Relaxed structures: HfTe2

Sheets with different numbers of (0001) layers were taken from layered HfTe2, stacked as in the bulk. Each sheet stands free in vacuum, and its atoms and in-plane lattice relaxed.

HfTe2 (P-3m1), relaxed in rev-vdW-DF2 (Quantum ESPRESSO):
{"group": "P-3m1", "cell": {"a": 3.933, "c": 6.689}, "sites": [["Hf", "1a", 0, 0, 0], ["Te", "2d", "1/3", "2/3", 0.2654]]}

A sheet of HfTe2 (P-3m1), 1 layer, relaxed in r2SCAN+D3(BJ) (VASP):
3
Lattice="3.9798 0 0 -1.9899 3.4466 0 0 0 16.568" pbc="T T F"
Te 0 2.298 6.543
Hf 0 0 8.284
Te 1.99 1.149 10.025

A sheet of HfTe2 (P-3m1), 1 layer, relaxed in rev-vdW-DF2 (Quantum ESPRESSO):
3
Lattice="3.939 0 0 -1.9695 3.4113 0 0 0 16.568" pbc="T T F"
Te 0 2.274 6.511
Hf 0 0 8.284
Te 1.97 1.137 10.057

A sheet of HfTe2 (P-3m1), 2 layers, relaxed in r2SCAN+D3(BJ) (VASP):
6
Lattice="3.9734 0 0 -1.9867 3.441 0 0 0 23.1822" pbc="T T F"
Te 0 2.294 6.459
Hf 0 0 8.204
Te 1.987 1.147 9.943
Te 0 2.294 13.239
Hf 0 0 14.978
Te 1.987 1.147 16.723

A sheet of HfTe2 (P-3m1), 2 layers, relaxed in rev-vdW-DF2 (Quantum ESPRESSO):
6
Lattice="3.9335 0 0 -1.9667 3.4065 0 0 0 23.1822" pbc="T T F"
Te 0 2.271 6.456
Hf 0 0 8.236
Te 1.967 1.135 10.008
Te 0 2.271 13.174
Hf 0 0 14.946
Te 1.967 1.135 16.726

A sheet of HfTe2 (P-3m1), 3 layers, relaxed in r2SCAN+D3(BJ) (VASP):
9
Lattice="3.9714 0 0 -1.9857 3.4394 0 0 0 29.7963" pbc="T T F"
Te 0 2.293 6.381
Hf 0 0 8.127
Te 1.986 1.146 9.867
Te 0 2.293 13.158
Hf 0 0 14.898
Te 1.986 1.146 16.638
Te 0 2.293 19.93
Hf 0 0 21.669
Te 1.986 1.146 23.415

A sheet of HfTe2 (P-3m1), 3 layers, relaxed in rev-vdW-DF2 (Quantum ESPRESSO):
9
Lattice="3.9308 0 0 -1.9654 3.4042 0 0 0 29.7963" pbc="T T F"
Te 0 2.269 6.384
Hf 0 0 8.166
Te 1.965 1.135 9.94
Te 0 2.269 13.12
Hf 0 0 14.898
Te 1.965 1.135 16.676
Te 0 2.269 19.856
Hf 0 0 21.63
Te 1.965 1.135 23.412
